CuAgIn4Sn4 (Amm2)

CuAgIn4Sn4 was derived from AgIn2Sn2 (Fmm2; itself made from In by substitution) by replacing 50% of the Ag by Cu in an ordered pattern.

How was it computed?
PBEsol: plane-wave DFT (our DFT code), gave the structure
HSE06: hybrid DFT (our DFT code), relaxed for itself
PET-OMAD-S: machine-learned potential, relaxed for itself

Computing times, on virtual CPUs of a shared AMD EPYC server
Method | k-points | One run
PBEsol (our DFT code) | 8×7×7 | 2.9 min on 1 CPU
r2SCAN (our DFT code) | 8×7×7 | 3 min on 1 CPU
HSE06 (our DFT code) | 8×7×7 | 2.9 min on 16 CPUs
HISS (our DFT code) | 8×7×7 | 4.1 min on 16 CPUs
PET-OMAD-S | n/a | under 1 s on 1 CPU
One run is the wall time to compute the 10-atom cell from scratch, at fixed geometry with those k-points, plus any analysis of its bands, orbitals and charges, which differs between methods.

A machine-learned potential finds that this structure, once disturbed, distorts and gains at least 9 meV per atom. HSE06 tends to make a metal's bands too wide and its moments too large, so a GGA is often nearer to measurement. The density of states is a broadened average over interpolated bands, and can be 20% or more from the value at the Fermi level itself. A review of the runs doubts the formation energy, density of states and volume per atom from r2SCAN (our DFT code), as this method may have relaxed the cell to another structure than the given one.

Where are the atoms?
data_CuAgIn4Sn4
_symmetry_space_group_name_H-M 'Amm2'
_symmetry_Int_Tables_number 38
_cell_length_a 4.629
_cell_length_b 4.487
_cell_length_c 22.43
_cell_angle_alpha 90
_cell_angle_beta 90
_cell_angle_gamma 90
loop_
_atom_site_label
_atom_site_fract_x
_atom_site_fract_y
_atom_site_fract_z
Cu1 0.5 0 0.299
Ag1 0 0 0.8023
In1 0 0 0.3833
In2 0.5 0 0.8813
In3 0.5 0 0.1045
In4 0 0 0.6048
Sn1 0 0 0.9948
Sn2 0.5 0 0.4917
Sn3 0 0 0.2183
Sn4 0.5 0 0.7198

What is known of its stability?
At 0 K, PBEsol finds a vibration that is very soft or unstable. In PBEsol it is unstable against its elements.

What does the calculation predict?
Property | Method and value
Formation energy (eV/atom) | PBEsol gives 0.042, HSE06 gives 0.094, PET-OMAD-S gives 0.039
Volume per atom (Å³) | PBEsol gives 23.29, HSE06 gives 24.22, PET-OMAD-S gives 23.19
Density of states within 0.4 eV of E_F (states/eV per atom) | PBEsol gives 0.45, HSE06 gives 0.40

It has no band gap in PBEsol, and the states at the Fermi level are mainly Sn p and In p. It has none in HSE06 or HISS either. Local-orbital vdW-DF in the program SIESTA disagrees on the volume per atom, giving 27.45 Å³.